NbSn2S3Se3 (P3m1)

The starting structure is that of SnS2 (P-3m1), with 1/2 of the S replaced by Se and 1/3 of the Sn replaced by Nb in one ordered arrangement.

Structure relaxed by PBE+D3(BJ) in the program GPAW.

Computing times, on virtual CPUs of a shared server
Method | k-points | One run
PBE+D3(BJ) (GPAW) | 10×10×2 | 2.5 min on 2 CPUs
r2SCAN+rVV10 (VASP) | 10×10×2 | not given
One run is the wall time to compute the 9-atom cell from scratch, at fixed geometry with those k-points, plus any analysis of its bands, orbitals and charges, which differs between methods.

The density of states is a broadened average over interpolated bands, and can be 20% or more from the value at the Fermi level itself. The formation energy's elemental references include the S8 molecule.

data_NbSn2S3Se3
_symmetry_space_group_name_H-M 'P3m1'
_symmetry_Int_Tables_number 156
_cell_length_a 3.623
_cell_length_b 3.623
_cell_length_c 17.638
_cell_angle_alpha 90
_cell_angle_beta 90
_cell_angle_gamma 120
loop_
_atom_site_label
_atom_site_fract_x
_atom_site_fract_y
_atom_site_fract_z
S1 0.3333 0.6667 0.0893
S2 0.6667 0.3333 0.5748
S3 0.6667 0.3333 0.9198
Se1 0.6667 0.3333 0.2423
Se2 0.3333 0.6667 0.4229
Se3 0.3333 0.6667 0.7538
Nb1 0 0 0.3326
Sn1 0 0 0.0046
Sn2 0 0 0.66

Property | PBE+D3(BJ)
Formation energy (eV/atom) | −0.588
Volume per atom (Å³) | 22.28
Density of states at E_F (states/eV per atom) | 0.29

It has no band gap in PBE+D3(BJ), and the states at the Fermi level are mainly Nb d.